C4H15B11Br6Ge (P-1)

This crystal was modelled from C4H15B11Br6Si (P-1) by replacing Si by Ge.

The geometry is from HSE06+D3 (VASP, 520 eV cutoff) under symmetry constraints. Values from r2SCAN+D3(BJ) (our DFT code) follow a separate relaxation.

Computing times, on virtual CPUs of a shared AMD EPYC server
Method | k-points | One run
HSE06+D3 (VASP) | 2×2×2 | not given
r2SCAN+D3(BJ) (our DFT code) | 3×2×2 | 1.9 min on 2 CPUs
mTASK (VASP) | 3×2×2 | not given
r2SCAN+rVV10 (our DFT code) | 3×2×2 | 97 s on 4 CPUs
DD-RSH-CAM (our DFT code) | 2×1×1 | 95 s on 2 CPUs
One run is the wall time to compute the 74-atom cell from scratch, at fixed geometry with those k-points, plus any analysis of its bands, orbitals and charges, which differs between methods. One run of DD-RSH-CAM (our DFT code) leaves out the run for its permittivity. Semilocal runs correct the energies, forces and stresses of HSE06+D3 (VASP) for a coarse k-mesh, and a single run's time leaves them out.

The formation energy's elemental references include the Br2 molecule and diamond-cubic C. HSE06+D3 (VASP): In tests on layered crystals, this functional mostly had a layer's own lattice within 1%, but put the layers 2 to 3% too far apart. The HSE06+D3 k-mesh is coarse, which can put its gap about 0.05 eV off.

The crystal is triclinic (P-1). Its primitive cell in POSCAR format:
C4H15B11Br6Ge
1.0
7.6774 0.0051 0
3.0168 10.2576 0.0111
0.2977 1.5126 12.8907
H B C Ge Br
30 22 8 2 12
Direct
0.997 0.0887 0.2612
0.003 0.9113 0.7388
0.8018 0.0299 0.0858
0.1982 0.9701 0.9142
0.5716 0.2791 0.984
0.4284 0.7209 0.016
0.6185 0.4923 0.0934
0.3815 0.5077 0.9066
0.8828 0.3755 0.2643
0.1172 0.6245 0.7357
0.9013 0.2634 0.0802
0.0987 0.7366 0.9198
0.8033 0.6466 0.1058
0.1967 0.3534 0.8942
0.6786 0.8134 0.1063
0.3214 0.1866 0.8937
0.616 0.6889 0.1903
0.384 0.3111 0.8097
0.1939 0.7208 0.1911
0.8061 0.2792 0.8089
0.1426 0.8385 0.2806
0.8574 0.1615 0.7194
0.0478 0.881 0.153
0.9522 0.119 0.847
0.0134 0.5165 0.3605
0.9866 0.4835 0.6395
0.7983 0.5948 0.4114
0.2017 0.4052 0.5886
0.9961 0.6403 0.4427
0.0039 0.3597 0.5573
0.8457 0.1497 0.2409
0.1543 0.8503 0.7591
0.7289 0.1141 0.1365
0.2711 0.8859 0.8635
0.5893 0.2635 0.0752
0.4107 0.7365 0.9248
0.6186 0.3914 0.1412
0.3814 0.6086 0.8588
0.7767 0.3214 0.2432
0.2233 0.6786 0.7568
0.6534 0.0932 0.2642
0.3466 0.9068 0.7358
0.493 0.1615 0.162
0.507 0.8385 0.838
0.4252 0.3348 0.1649
0.5748 0.6652 0.8351
0.5423 0.3708 0.2699
0.4577 0.6292 0.7301
0.6841 0.2199 0.3321
0.3159 0.7801 0.6679
0.4627 0.228 0.284
0.5373 0.772 0.716
0.7907 0.2541 0.1308
0.2093 0.7459 0.8692
0.7291 0.7199 0.1547
0.2709 0.2801 0.8453
0.0885 0.8029 0.2169
0.9115 0.1971 0.7831
0.9266 0.6091 0.3827
0.0734 0.3909 0.6173
0.8889 0.7348 0.2609
0.1111 0.2652 0.7391
0.6692 0.9206 0.3455
0.3308 0.0794 0.6545
0.3337 0.0655 0.1164
0.6663 0.9345 0.8836
0.184 0.4435 0.1181
0.816 0.5565 0.8819
0.4421 0.5188 0.3481
0.5579 0.4812 0.6519
0.7438 0.1908 0.4795
0.2562 0.8092 0.5205
0.2664 0.2099 0.3753
0.7336 0.7901 0.6247

Band gap (eV): HSE06+D3 gives 4.95, r2SCAN+D3(BJ) gives 4.13
Formation energy (eV/atom): r2SCAN+D3(BJ) gives −0.346
Volume per atom (Å³): HSE06+D3 gives 13.71, r2SCAN+D3(BJ) gives 13.27
Harmonic-mean electron mass (m_e): HSE06+D3 gives 0.978, r2SCAN+D3(BJ) gives 0.995

In HSE06+D3 the gap is direct; the valence edge is mainly Br p and B p. The hybrid DD-RSH-CAM in our DFT code disagrees on the band gap, giving 6.68 eV. GLLB-SC in the program GPAW has no result, as it didn't converge within the allowed steps.

At 0 K, rVV10 in our DFT code finds no imaginary vibration at the zone centre.